Relaxed structures: V3Cr2Al2

Films of V3Cr2Al2 were cut with (11-20) or (10-11) faces. Each has the bulk's composition, and bare surfaces. Indices refer to the conventional cell of the ordered crystal (R-3m). The in-plane lattice was held at the bulk's, and all atoms relaxed.

The (11-20) surface of V3Cr2Al2 (R-3m), 10.5 Å film, spin-polarized, relaxed in r2SCAN (doubtful):
35
Lattice="6.5796 0.0509 0 -2.816 6.8272 0 0 0 21.4334" pbc="T T F"
Al 4.516 0.483 6.443
Al -0.752 6.395 6.443
Cr 0.334 1.506 6.488
V 2.687 2.425 6.452
V 1.076 4.453 6.452
Cr 3.43 5.372 6.488
V -1.408 3.414 6.579
V 0 0 8.6
V 2.552 1.051 8.585
Cr 4.805 1.989 8.583
Al 0.627 2.916 8.635
Al 3.136 3.962 8.635
Cr -1.041 4.89 8.583
V 1.211 5.827 8.585
Al 4.537 0.537 10.717
Cr 0.371 1.466 10.717
V 2.637 2.393 10.717
V -1.408 3.414 10.717
V 1.127 4.485 10.717
Cr 3.392 5.412 10.717
Al -0.773 6.341 10.717
V 0 0 12.833
V 2.552 1.051 12.848
Al 0.627 2.916 12.799
Al 3.136 3.962 12.799
V 1.211 5.827 12.848
Cr 4.805 1.989 12.85
Cr -1.041 4.89 12.85
Cr 0.334 1.506 14.945
V -1.408 3.414 14.855
Cr 3.43 5.372 14.945
Al 4.516 0.483 14.99
V 2.687 2.425 14.981
V 1.076 4.453 14.981
Al -0.752 6.395 14.99

The (11-20) surface of V3Cr2Al2 (R-3m), 10.5 Å film, spin-polarized, relaxed in PBEsol:
35
Lattice="6.3841 -0.0004 0 -2.785 6.7521 0 0 0 21.4334" pbc="T T F"
Al 4.428 0.495 6.468
V 2.503 2.368 6.513
V 1.096 4.384 6.513
Al -0.829 6.257 6.468
Cr 0.383 1.5 6.61
Cr 3.216 5.252 6.61
V -1.392 3.376 6.764
V 0 0 8.631
V 2.466 1.035 8.578
Cr 4.649 1.94 8.595
Cr -1.05 4.812 8.595
V 1.133 5.716 8.578
Al 0.582 2.888 8.68
Al 3.018 3.864 8.68
Al 4.414 0.514 10.717
Cr 0.351 1.426 10.717
V 2.515 2.336 10.717
V -1.392 3.376 10.717
V 1.084 4.416 10.717
Cr 3.248 5.326 10.717
Al -0.815 6.237 10.717
V 0 0 12.803
Cr 4.649 1.94 12.839
Al 0.582 2.888 12.753
Al 3.018 3.864 12.753
Cr -1.05 4.812 12.839
V 2.466 1.035 12.855
V 1.133 5.716 12.855
V -1.392 3.376 14.669
Cr 0.383 1.5 14.823
Cr 3.216 5.252 14.823
V 2.503 2.368 14.92
V 1.096 4.384 14.92
Al 4.428 0.495 14.965
Al -0.829 6.257 14.965

The (10-11) surface of V3Cr2Al2 (R-3m), 14.3 Å film, spin-polarized, relaxed in r2SCAN (doubtful):
28
Lattice="6.5796 0.0432 0 -1.408 4.0247 0 0 0 26.7631" pbc="T T F"
Al 2.955 3.292 6.544
Cr 0.254 0.089 6.863
V 2.612 0.914 7.445
V 4.967 1.738 7.982
V 0.956 2.593 8.314
Cr 3.293 3.411 9.041
Al 0.55 0.192 9.501
Al 3.058 1.07 10.051
Cr 5.461 1.911 10.533
V 1.17 2.668 11.052
V 3.704 3.554 11.588
V 1.102 0.386 12.102
Cr 3.35 1.172 12.607
Al 5.773 2.02 13.087
Al 1.678 2.846 13.676
Cr 4.101 3.693 14.156
V 1.178 0.412 14.661
V 3.748 1.311 15.175
V -0.298 2.154 15.711
Cr 1.99 2.955 16.231
Al 4.394 3.796 16.712
Al 1.73 0.605 17.262
Cr 4.159 1.455 17.722
V -0.084 2.229 18.449
V 2.485 3.128 18.781
V 4.84 3.952 19.318
Cr 2.026 0.709 19.901
Al 4.496 1.573 20.219

The (10-11) surface of V3Cr2Al2 (R-3m), 14.3 Å film, spin-polarized, relaxed in PBEsol (doubtful):
28
Lattice="6.3841 -0.0003 0 -1.3925 3.9804 0 0 0 26.7631" pbc="T T F"
Al 2.951 3.266 6.529
Cr 0.399 0.14 7.043
V 2.612 0.914 7.507
V 4.911 1.718 8.18
V 1.037 2.597 8.44
Cr 3.208 3.356 9.023
Al 0.568 0.199 9.56
Al 3.026 1.059 10.109
Cr 5.341 1.868 10.565
V 1.13 2.629 11.058
V 3.59 3.49 11.611
V 1.076 0.376 12.127
Cr 3.239 1.133 12.609
Al 5.555 1.943 13.1
Al 1.644 2.809 13.663
Cr 3.96 3.619 14.154
V 1.131 0.396 14.636
V 3.609 1.263 15.152
V -0.315 2.124 15.705
Cr 1.858 2.884 16.198
Al 4.173 3.694 16.654
Al 1.639 0.573 17.203
Cr 3.99 1.396 17.74
V -0.222 2.156 18.323
V 2.288 3.034 18.583
V 4.587 3.838 19.256
Cr 1.808 0.633 19.72
Al 4.247 1.486 20.235
